Relaxed structures: ScTaO4

In ScTaO4, one Sc atom in 4 was replaced by Cr, Ru or Pt. All runs used one cell of 24 atoms, in which the atoms and the lattice relaxed.

Cr substituting for Sc in ScTaO4 (P2/c), 1 in 4, spin-polarized, relaxed in HSE06:
24
Lattice="-4.6407 0 -5.0997 4.8536 0 -5.0664 -4.7471 -5.6514 -0.0167" pbc="T T T"
Ta -2.187 -3.83 -8.904
Sc 0.193 -0.968 -8.846
O -5.67 -4.947 -8.057
O -1.193 -2.236 -7.966
O -3.286 -3.481 -7.257
O 1.265 -0.622 -7.08
Cr -4.614 -4.783 -6.37
Ta -2.283 -1.844 -6.365
O -0.999 -0.622 -5.627
O -5.942 -3.481 -5.484
O 3.752 -0.656 -5.513
O -1.211 -3.41 -5.409
O -3.558 -4.947 -4.684
O -3.294 -2.189 -4.73
O 1.459 -2.236 -4.741
O -8.282 -5.003 -4.633
Sc 0.073 -0.968 -3.862
Ta -2.294 -3.827 -3.821
O -5.8 -5.003 -3.042
O -1.293 -2.189 -2.911
O -3.377 -3.41 -2.232
O 1.155 -0.656 -2.095
Sc -4.721 -4.664 -1.287
Ta -2.304 -1.844 -1.276

Cr substituting for Sc in ScTaO4 (P2/c), 1 in 4, spin-polarized, relaxed in PBEsol:
24
Lattice="-4.6397 0 -5.0921 4.8359 0 -5.0436 -4.7378 -5.6399 -0.0242" pbc="T T T"
Ta -2.197 -3.826 -8.881
Sc 0.179 -0.965 -8.808
O -5.667 -4.936 -8.027
O -1.201 -2.235 -7.948
O -3.303 -3.482 -7.232
O 1.256 -0.609 -7.051
Cr -4.615 -4.778 -6.359
Ta -2.298 -1.84 -6.349
O -1.011 -0.609 -5.619
O -5.927 -3.482 -5.486
O 3.739 -0.645 -5.477
O -1.21 -3.399 -5.4
O -3.563 -4.936 -4.691
O -3.304 -2.185 -4.712
O 1.446 -2.235 -4.722
O -8.274 -5.004 -4.637
Sc 0.066 -0.965 -3.862
Ta -2.295 -3.825 -3.813
O -5.792 -5.004 -3.037
O -1.286 -2.185 -2.914
O -3.381 -3.399 -2.226
O 1.146 -0.645 -2.101
Sc -4.713 -4.653 -1.291
Ta -2.293 -1.84 -1.277

Cr substituting for Sc in ScTaO4 (P2/c), 1 in 4, spin-polarized, relaxed in r2SCAN:
24
Lattice="-4.6479 0 -5.1056 4.8538 0 -5.0656 -4.7508 -5.6589 -0.02" pbc="T T T"
Ta -2.195 -3.84 -8.91
Sc 0.187 -0.975 -8.848
O -5.682 -4.956 -8.062
O -1.197 -2.242 -7.97
O -3.3 -3.486 -7.262
O 1.265 -0.618 -7.084
Cr -4.622 -4.785 -6.377
Ta -2.292 -1.842 -6.37
O -1.008 -0.618 -5.63
O -5.944 -3.486 -5.492
O 3.748 -0.65 -5.509
O -1.211 -3.412 -5.412
O -3.562 -4.956 -4.692
O -3.306 -2.194 -4.735
O 1.454 -2.242 -4.744
O -8.289 -5.015 -4.643
Sc 0.07 -0.975 -3.866
Ta -2.298 -3.837 -3.824
O -5.809 -5.015 -3.045
O -1.291 -2.194 -2.913
O -3.386 -3.412 -2.237
O 1.157 -0.65 -2.1
Sc -4.725 -4.663 -1.291
Ta -2.304 -1.842 -1.279

Cr substituting for Sc in ScTaO4 (P2/c), 1 in 4, spin-polarized, relaxed in r2SCAN+rVV10:
24
Lattice="-4.6399 0 -5.0941 4.8423 0 -5.0513 -4.7411 -5.6405 -0.0214" pbc="T T T"
Ta -2.193 -3.832 -8.888
Sc 0.184 -0.977 -8.823
O -5.673 -4.946 -8.04
O -1.194 -2.24 -7.948
O -3.301 -3.471 -7.246
O 1.262 -0.609 -7.068
Cr -4.615 -4.765 -6.362
Ta -2.291 -1.832 -6.354
O -1.009 -0.609 -5.614
O -5.928 -3.471 -5.479
O 3.736 -0.64 -5.488
O -1.205 -3.394 -5.396
O -3.556 -4.946 -4.685
O -3.305 -2.192 -4.725
O 1.447 -2.24 -4.734
O -8.271 -5.007 -4.638
Sc 0.069 -0.977 -3.858
Ta -2.295 -3.83 -3.815
O -5.801 -5.007 -3.035
O -1.284 -2.192 -2.905
O -3.384 -3.394 -2.234
O 1.156 -0.64 -2.1
Sc -4.716 -4.644 -1.29
Ta -2.298 -1.832 -1.277

Ru substituting for Sc in ScTaO4 (P2/c), 1 in 4, spin-polarized, relaxed in HSE06:
24
Lattice="-4.6787 0 -5.1423 4.8453 0 -5.0646 -4.762 -5.6773 -0.0388" pbc="T T T"
Ta -2.235 -3.842 -8.95
Sc 0.137 -0.945 -8.872
O -5.757 -4.973 -8.165
O -1.248 -2.239 -8.012
O -3.325 -3.495 -7.295
O 1.257 -0.657 -7.116
Ru -4.658 -4.845 -6.418
Ta -2.347 -1.866 -6.402
O -1.049 -0.657 -5.643
O -5.991 -3.495 -5.542
O -1.253 -3.428 -5.46
O 3.751 -0.672 -5.53
O -3.339 -2.189 -4.756
O -8.329 -5.006 -4.685
O -3.558 -4.973 -4.671
O 1.456 -2.239 -4.747
Sc 0.071 -0.945 -3.887
Ta -2.319 -3.818 -3.847
O -5.832 -5.006 -3.087
O -1.298 -2.189 -2.938
O -3.384 -3.428 -2.234
O 1.136 -0.672 -2.087
Sc -4.741 -4.684 -1.315
Ta -2.29 -1.866 -1.292

Ru substituting for Sc in ScTaO4 (P2/c), 1 in 4, spin-polarized, relaxed in PBEsol:
24
Lattice="-4.6943 0 -5.1371 4.8217 0 -5.0234 -4.758 -5.6732 -0.0569" pbc="T T T"
Ta -2.268 -3.839 -8.919
Sc 0.1 -0.927 -8.795
O -5.787 -4.955 -8.119
O -1.283 -2.24 -7.988
O -3.369 -3.511 -7.258
O 1.252 -0.654 -7.058
Ru -4.678 -4.861 -6.407
Ta -2.399 -1.868 -6.382
O -5.988 -3.511 -5.556
O -1.093 -0.654 -5.643
O -1.269 -3.421 -5.455
O 3.741 -0.671 -5.467
O -8.342 -5.009 -4.697
O -3.569 -4.955 -4.696
O -3.372 -2.186 -4.725
O 1.442 -2.24 -4.713
Sc 0.059 -0.927 -3.906
Ta -2.331 -3.811 -3.839
O -5.836 -5.009 -3.094
O -1.29 -2.186 -2.952
O -3.393 -3.421 -2.222
O 1.112 -0.671 -2.096
Sc -4.742 -4.684 -1.327
Ta -2.264 -1.868 -1.295

Ru substituting for Sc in ScTaO4 (P2/c), 1 in 4, spin-polarized, relaxed in r2SCAN:
24
Lattice="-4.6923 0 -5.1529 4.8433 0 -5.0605 -4.7678 -5.6884 -0.0462" pbc="T T T"
Ta -2.252 -3.852 -8.96
Sc 0.121 -0.946 -8.869
O -5.784 -4.983 -8.176
O -1.261 -2.244 -8.019
O -3.348 -3.504 -7.303
O 1.257 -0.658 -7.116
Ru -4.673 -4.857 -6.43
Ta -2.369 -1.867 -6.41
O -1.068 -0.658 -5.651
O -5.999 -3.504 -5.556
O -1.261 -3.432 -5.47
O 3.749 -0.671 -5.522
O -3.361 -2.194 -4.762
O -8.344 -5.019 -4.702
O -3.563 -4.983 -4.684
O 1.45 -2.244 -4.748
Ta -2.327 -3.827 -3.853
Sc 0.068 -0.946 -3.898
O -5.846 -5.019 -3.097
O -1.294 -2.194 -2.945
O -3.394 -3.432 -2.237
O 1.132 -0.671 -2.092
Sc -4.749 -4.688 -1.323
Ta -2.286 -1.867 -1.296

Ru substituting for Sc in ScTaO4 (P2/c), 1 in 4, spin-polarized, relaxed in r2SCAN+rVV10:
24
Lattice="-4.6835 0 -5.1416 4.8306 0 -5.0461 -4.757 -5.6726 -0.0478" pbc="T T T"
Ta -2.25 -3.846 -8.938
Sc 0.118 -0.948 -8.846
O -5.774 -4.973 -8.154
O -1.258 -2.243 -7.998
O -3.348 -3.49 -7.287
O 1.254 -0.651 -7.1
Ru -4.665 -4.841 -6.415
Ta -2.367 -1.858 -6.395
O -1.07 -0.651 -5.634
O -5.982 -3.49 -5.543
O -1.256 -3.416 -5.455
O 3.737 -0.661 -5.502
O -3.36 -2.193 -4.752
O -8.324 -5.013 -4.697
O -3.556 -4.973 -4.677
O 1.442 -2.243 -4.736
Sc 0.066 -0.948 -3.889
Ta -2.323 -3.819 -3.844
O -5.836 -5.013 -3.087
O -1.286 -2.193 -2.937
O -3.391 -3.416 -2.233
O 1.131 -0.661 -2.091
Sc -4.739 -4.672 -1.321
Ta -2.28 -1.858 -1.294

Pt substituting for Sc in ScTaO4 (P2/c), 1 in 4, spin-polarized, relaxed in HSE06:
24
Lattice="-4.6554 0 -5.0904 4.9219 0 -5.1053 -4.7887 -5.7215 0.0074" pbc="T T T"
Ta -2.161 -3.867 -8.918
Sc 0.242 -0.989 -8.899
O -5.684 -5 -8.068
O -1.156 -2.233 -7.976
O -3.246 -3.466 -7.309
O 1.367 -0.713 -7.186
Pt -4.622 -4.861 -6.365
Ta -2.284 -1.883 -6.388
O -1.034 -0.713 -5.558
O 3.819 -0.658 -5.57
O -5.999 -3.466 -5.421
O -1.221 -3.48 -5.429
O 1.49 -2.233 -4.769
O -3.56 -5 -4.662
O -3.308 -2.235 -4.732
O -8.337 -5.04 -4.595
Ta -2.294 -3.826 -3.82
Sc 0.091 -0.989 -3.845
O -5.83 -5.04 -3.03
O -1.28 -2.235 -2.907
O -3.368 -3.48 -2.21
O 1.17 -0.658 -2.084
Sc -4.755 -4.711 -1.267
Ta -2.305 -1.883 -1.251

Pt substituting for Sc in ScTaO4 (P2/c), 1 in 4, spin-polarized, relaxed in PBEsol:
24
Lattice="-4.66 0 -5.0926 4.9012 0 -5.0841 -4.7806 -5.704 -0.0043" pbc="T T T"
Ta -2.179 -3.858 -8.907
Sc 0.219 -0.985 -8.879
O -5.698 -4.994 -8.068
O -1.171 -2.231 -7.97
O -3.278 -3.465 -7.291
O 1.356 -0.692 -7.169
Pt -4.63 -4.857 -6.365
Ta -2.304 -1.877 -6.384
O -1.055 -0.692 -5.552
O 3.804 -0.645 -5.541
O -5.982 -3.465 -5.439
O -1.225 -3.461 -5.43
O 1.472 -2.231 -4.751
O -3.562 -4.994 -4.661
O -3.325 -2.228 -4.726
O -8.336 -5.033 -4.611
Ta -2.3 -3.818 -3.818
Sc 0.083 -0.985 -3.842
O -5.825 -5.033 -3.035
O -1.275 -2.228 -2.911
O -3.375 -3.461 -2.207
O 1.157 -0.645 -2.087
Sc -4.75 -4.692 -1.276
Ta -2.296 -1.877 -1.253

Pt substituting for Sc in ScTaO4 (P2/c), 1 in 4, spin-polarized, relaxed in r2SCAN:
24
Lattice="-4.6646 0 -5.1002 4.9226 0 -5.1068 -4.7936 -5.727 0.0033" pbc="T T T"
Ta -2.171 -3.877 -8.929
Sc 0.233 -0.997 -8.911
O -5.702 -5.011 -8.086
O -1.161 -2.237 -7.984
O -3.262 -3.467 -7.321
O 1.369 -0.708 -7.199
Pt -4.632 -4.866 -6.376
Ta -2.294 -1.881 -6.398
O -1.047 -0.708 -5.56
O 3.816 -0.65 -5.571
O -6.002 -3.467 -5.431
O -1.223 -3.48 -5.437
O 1.483 -2.237 -4.774
O -3.563 -5.011 -4.666
O -3.323 -2.24 -4.742
O -8.347 -5.05 -4.609
Ta -2.3 -3.833 -3.826
Sc 0.089 -0.997 -3.848
O -5.84 -5.05 -3.036
O -1.277 -2.24 -2.91
O -3.377 -3.48 -2.215
O 1.171 -0.65 -2.088
Sc -4.761 -4.707 -1.273
Ta -2.306 -1.881 -1.254

Pt substituting for Sc in ScTaO4 (P2/c), 1 in 4, spin-polarized, relaxed in r2SCAN+rVV10:
24
Lattice="-4.656 0 -5.0904 4.9099 0 -5.0938 -4.7829 -5.7077 0.0017" pbc="T T T"
Ta -2.169 -3.868 -8.91
Sc 0.228 -0.998 -8.892
O -5.692 -5 -8.068
O -1.157 -2.235 -7.965
O -3.264 -3.453 -7.306
O 1.366 -0.698 -7.186
Pt -4.624 -4.848 -6.363
Ta -2.292 -1.871 -6.384
O 3.802 -0.639 -5.553
O -1.049 -0.698 -5.544
O -5.985 -3.453 -5.421
O -1.219 -3.463 -5.425
O 1.475 -2.235 -4.765
O -3.556 -5 -4.659
O -3.322 -2.237 -4.734
O -8.329 -5.041 -4.605
Ta -2.296 -3.825 -3.818
Sc 0.09 -0.998 -3.838
O -5.829 -5.041 -3.028
O -1.27 -2.237 -2.902
O -3.373 -3.463 -2.212
O 1.171 -0.639 -2.087
Sc -4.751 -4.686 -1.271
Ta -2.3 -1.871 -1.252
